Relaxed structures: TaIrCo2

In TaIrCo2, every Co atom was replaced by Cu or Rh. Each began in the structure of TaIrCo2, and the atoms and the lattice relaxed within its symmetry.

TaIrCo2 (P4/mmm), relaxed in TPSS (VASP):
{"group": "P4/mmm", "cell": {"a": 3.741, "c": 3.687}, "sites": [["Co", "2e", 0, 0.5, 0.5], ["Ir", "1c", 0.5, 0.5, 0], ["Ta", "1a", 0, 0, 0]]}

TaIrCu2 (P4/mmm), relaxed in PBEsol (VASP) (doubtful):
{"group": "P4/mmm", "cell": {"a": 3.71, "c": 3.996}, "sites": [["Cu", "2e", 0, 0.5, 0.5], ["Ir", "1c", 0.5, 0.5, 0], ["Ta", "1a", 0, 0, 0]]}

TaIrCu2 (P4/mmm), relaxed in PBE (ABINIT):
{"group": "P4/mmm", "cell": {"a": 3.747, "c": 4.068}, "sites": [["Cu", "2e", 0, 0.5, 0.5], ["Ir", "1c", 0.5, 0.5, 0], ["Ta", "1a", 0, 0, 0]]}

TaIrRh2 (P4/mmm), relaxed in PBEsol (VASP):
{"group": "P4/mmm", "cell": {"a": 3.851, "c": 3.878}, "sites": [["Ir", "1c", 0.5, 0.5, 0], ["Rh", "2e", 0, 0.5, 0.5], ["Ta", "1a", 0, 0, 0]]}

TaIrRh2 (P4/mmm), relaxed in PBE (ABINIT):
{"group": "P4/mmm", "cell": {"a": 3.892, "c": 3.922}, "sites": [["Ir", "1c", 0.5, 0.5, 0], ["Rh", "2e", 0, 0.5, 0.5], ["Ta", "1a", 0, 0, 0]]}

TaIrRh2 (P4/mmm), relaxed in TPSS (VASP):
{"group": "P4/mmm", "cell": {"a": 3.875, "c": 3.906}, "sites": [["Ir", "1c", 0.5, 0.5, 0], ["Rh", "2e", 0, 0.5, 0.5], ["Ta", "1a", 0, 0, 0]]}

TaIrRh2 (P4/mmm), held on the lattice of TaIrCo2, relaxed in PBEsol (VASP):
{"group": "P4/mmm", "cell": {"a": 3.723, "c": 3.663}, "sites": [["Ir", "1c", 0.5, 0.5, 0], ["Rh", "2e", 0, 0.5, 0.5], ["Ta", "1a", 0, 0, 0]]}

TaIrRh2 (P4/mmm), held on the lattice of TaIrCo2, relaxed in PBE (ABINIT):
{"group": "P4/mmm", "cell": {"a": 3.763, "c": 3.716}, "sites": [["Ir", "1c", 0.5, 0.5, 0], ["Rh", "2e", 0, 0.5, 0.5], ["Ta", "1a", 0, 0, 0]]}
